Magnetic moments of Co15In4Ge (P4/mmm)

The starting structure is that of Ni15Al4Sn (P4/mmm), with Ni replaced by Co, Sn replaced by Ge, and Al replaced by In.

VASP relaxed the atoms and the lattice in PBE, with PBE PAW potentials (Co, Ge_d, In_d), a 520 eV cutoff, Gaussian smearing of 0.1 eV and 7×7×2 k-points along the computed cell's own vectors. The spins are collinear and spin–orbit coupling is left out, so no moment has an orbital part. An atom's moment is the part within a sphere round it, so the atoms' moments needn't add up to the cell's. In a test, such moments on V to Ni lay typically 0.2 to 0.4 μB from measured ordered moments.

Computing times, on virtual CPUs of a shared Intel Xeon server
Method | k-points | Work | Runs | Total CPU time
PBE (VASP) | 7×7×2 | 1 cell of 20 atoms, relaxed | 5 | 4 h
A total includes any relaxation, mostly from another method's geometry, and further runs for band edges, spin states, other properties or references, whose cells and meshes can differ.

The PBE formation energy is against the pure elements, each relaxed by the same method, and has no fitted corrections. In a test on known compounds, such values lay typically 0.05 eV per atom from measured enthalpies, and over 0.18 in one case of ten.

Net spin moment of the 20-atom cell: PBE gives 19.25 μB
Formation energy: PBE gives 0.186 eV/atom
Volume: PBE gives 12.83 Å³ per atom

In PBE the state given has parallel spins, and no gap or one of under 0.1 eV. Its spins started with sizes of 2.5 μB on Co. The crystal was relaxed from a start with parallel spins. No other order was tried, so the true one is left open. The relaxation kept the symmetry of the atoms and their starting spins. Any distortions of under 0.02 Å were then averaged out.

As the formation energy is positive, the crystal is unstable against its elements in this method.

The crystal is tetragonal, P4/mmm (No. 123), with a = 3.779 Å, c = 17.962 Å. These and the sites are of the conventional cell, and the computed one has 20 atoms.

Element | Site | Position | Spin moment in PBE (μB)
Co | 1c | 1/2, 1/2, 0 | 1.53
Co | 2h | 1/2, 1/2, 0.1938 | 1.47
Co | 2h | 1/2, 1/2, 0.3979 | 1.44
Co | 4i | 0, 1/2, 0.0867 | 1.06
Co | 4i | 0, 1/2, 0.2937 | 1.39
Co | 2e | 0, 1/2, 1/2 | 1.38
Ge | 1a | 0, 0, 0 | −0.07
In | 2g | 0, 0, 0.1902 | −0.07
In | 2g | 0, 0, 0.3968 | −0.08